Relaxed structures: Y5PdAl4

One point defect at a time was put into Y5PdAl4: Y-on-Al antisite (8-fold site); Y vacancy (site 1 of 3); C interstitial. The perfect cell has 40 atoms. Its lattice was held, and the atoms relaxed.

A neutral Y-on-Al antisite (8-fold site) in Y5PdAl4 (P4/mmm), 40-atom cell, relaxed in r2SCAN:
{"group": "I4mm", "cell": {"a": 7.148, "c": 36.041}, "sites": [["Al", "2a", 0, 0, 0.098], ["Al", "2a", 0, 0, 0.2024], ["Al", "2a", 0, 0, 0.3977], ["Al", "2a", 0, 0, 0.5967], ["Al", "2a", 0, 0, 0.6952], ["Al", "2a", 0, 0, 0.8003], ["Al", "2a", 0, 0, 0.9075], ["Al", "4b", 0, 0.5, 0.0977], ["Al", "4b", 0, 0.5, 0.197], ["Al", "4b", 0, 0.5, 0.3004], ["Al", "4b", 0, 0.5, 0.404], ["Pd", "2a", 0, 0, 0.5064], ["Pd", "2a", 0, 0, 0.9955], ["Pd", "4b", 0, 0.5, 0.0009], ["Y", "2a", 0, 0, 0.3006], ["Y", "8c", 0.2406, 0.2406, 0.854], ["Y", "8c", 0.2422, 0.2422, 0.7471], ["Y", "8c", 0.2444, 0.2444, 0.4544], ["Y", "8c", 0.2476, 0.2476, 0.1472], ["Y", "8c", 0.248, 0.248, 0.0472]]}

A neutral Y-on-Al antisite (8-fold site) in Y5PdAl4 (P4/mmm), 40-atom cell, relaxed in PBEsol:
{"group": "I4mm", "cell": {"a": 7.086, "c": 35.504}, "sites": [["Al", "2a", 0, 0, 0.0978], ["Al", "2a", 0, 0, 0.2019], ["Al", "2a", 0, 0, 0.3984], ["Al", "2a", 0, 0, 0.597], ["Al", "2a", 0, 0, 0.6957], ["Al", "2a", 0, 0, 0.8003], ["Al", "2a", 0, 0, 0.9066], ["Al", "4b", 0, 0.5, 0.0977], ["Al", "4b", 0, 0.5, 0.1972], ["Al", "4b", 0, 0.5, 0.3004], ["Al", "4b", 0, 0.5, 0.4039], ["Pd", "2a", 0, 0, 0.5052], ["Pd", "2a", 0, 0, 0.9972], ["Pd", "4b", 0, 0.5, 0.0007], ["Y", "2a", 0, 0, 0.3004], ["Y", "8c", 0.2419, 0.2419, 0.8537], ["Y", "8c", 0.2432, 0.2432, 0.7475], ["Y", "8c", 0.2454, 0.2454, 0.4544], ["Y", "8c", 0.2477, 0.2477, 0.1473], ["Y", "8c", 0.2486, 0.2486, 0.0471]]}

A neutral Y vacancy (site 1 of 3) in Y5PdAl4 (P4/mmm), 40-atom cell, relaxed in r2SCAN:
{"group": "I4/mmm", "cell": {"a": 7.148, "c": 36.041}, "sites": [["Al", "16m", 0.2088, 0.2088, 0.0436], ["Al", "16m", 0.2251, 0.2251, 0.3507], ["Pd", "8f", 0.25, 0.25, 0.25], ["Y", "2b", 0, 0, 0.5], ["Y", "4c", 0, 0.5, 0], ["Y", "4e", 0, 0, 0.1074], ["Y", "4e", 0, 0, 0.199], ["Y", "4e", 0, 0, 0.2919], ["Y", "4e", 0, 0, 0.4099], ["Y", "8g", 0, 0.5, 0.0973], ["Y", "8g", 0, 0.5, 0.202]]}

A neutral Y vacancy (site 1 of 3) in Y5PdAl4 (P4/mmm), 40-atom cell, relaxed in PBEsol:
{"group": "I4/mmm", "cell": {"a": 7.086, "c": 35.504}, "sites": [["Al", "16m", 0.2112, 0.2112, 0.044], ["Al", "16m", 0.2292, 0.2292, 0.3505], ["Pd", "8f", 0.25, 0.25, 0.25], ["Y", "2b", 0, 0, 0.5], ["Y", "4c", 0, 0.5, 0], ["Y", "4e", 0, 0, 0.107], ["Y", "4e", 0, 0, 0.1997], ["Y", "4e", 0, 0, 0.2928], ["Y", "4e", 0, 0, 0.4089], ["Y", "8g", 0, 0.5, 0.0976], ["Y", "8g", 0, 0.5, 0.2021]]}

A neutral C interstitial in Y5PdAl4 (P4/mmm), 40-atom cell, relaxed in r2SCAN:
{"group": "Imm2", "cell": {"a": 7.148, "b": 7.148, "c": 36.041}, "sites": [["Al", "4d", 0, 0.228, 0.4044], ["Al", "4d", 0, 0.231, 0.8033], ["Al", "4d", 0, 0.2421, 0.1017], ["Al", "4d", 0, 0.2452, 0.2019], ["Al", "4d", 0, 0.2518, 0.7024], ["Al", "4d", 0, 0.2555, 0.6003], ["Al", "4d", 0, 0.259, 0.3034], ["Al", "4d", 0, 0.2697, 0.9049], ["C", "2b", 0, 0.5, 0.4057], ["Pd", "4d", 0, 0.2483, 0.507], ["Pd", "4d", 0, 0.2545, 0.0038], ["Y", "4c", 0.241, 0.5, 0.4532], ["Y", "4c", 0.2428, 0.5, 0.3581], ["Y", "4c", 0.2473, 0.5, 0.6516], ["Y", "4c", 0.2474, 0.5, 0.0521], ["Y", "4c", 0.2475, 0.5, 0.8511], ["Y", "4c", 0.2475, 0.5, 0.2516], ["Y", "4c", 0.2479, 0, 0.0486], ["Y", "4c", 0.2487, 0.5, 0.7536], ["Y", "4c", 0.249, 0, 0.6513], ["Y", "4c", 0.2495, 0, 0.459]]}

A neutral C interstitial in Y5PdAl4 (P4/mmm), 40-atom cell, relaxed in PBEsol:
{"group": "Imm2", "cell": {"a": 7.086, "b": 7.086, "c": 35.504}, "sites": [["Al", "4d", 0, 0.2253, 0.4043], ["Al", "4d", 0, 0.2322, 0.8033], ["Al", "4d", 0, 0.2415, 0.1018], ["Al", "4d", 0, 0.2463, 0.2019], ["Al", "4d", 0, 0.2499, 0.7025], ["Al", "4d", 0, 0.2557, 0.6004], ["Al", "4d", 0, 0.2565, 0.3034], ["Al", "4d", 0, 0.2669, 0.9049], ["C", "2b", 0, 0.5, 0.4057], ["Pd", "4d", 0, 0.247, 0.5071], ["Pd", "4d", 0, 0.2537, 0.0038], ["Y", "4c", 0.2401, 0.5, 0.4534], ["Y", "4c", 0.2424, 0.5, 0.3577], ["Y", "4c", 0.2463, 0.5, 0.8512], ["Y", "4c", 0.247, 0.5, 0.6517], ["Y", "4c", 0.2471, 0.5, 0.0522], ["Y", "4c", 0.2472, 0.5, 0.2518], ["Y", "4c", 0.2481, 0, 0.0485], ["Y", "4c", 0.2484, 0.5, 0.7533], ["Y", "4c", 0.2492, 0, 0.6512], ["Y", "4c", 0.2493, 0.5, 0.9591]]}
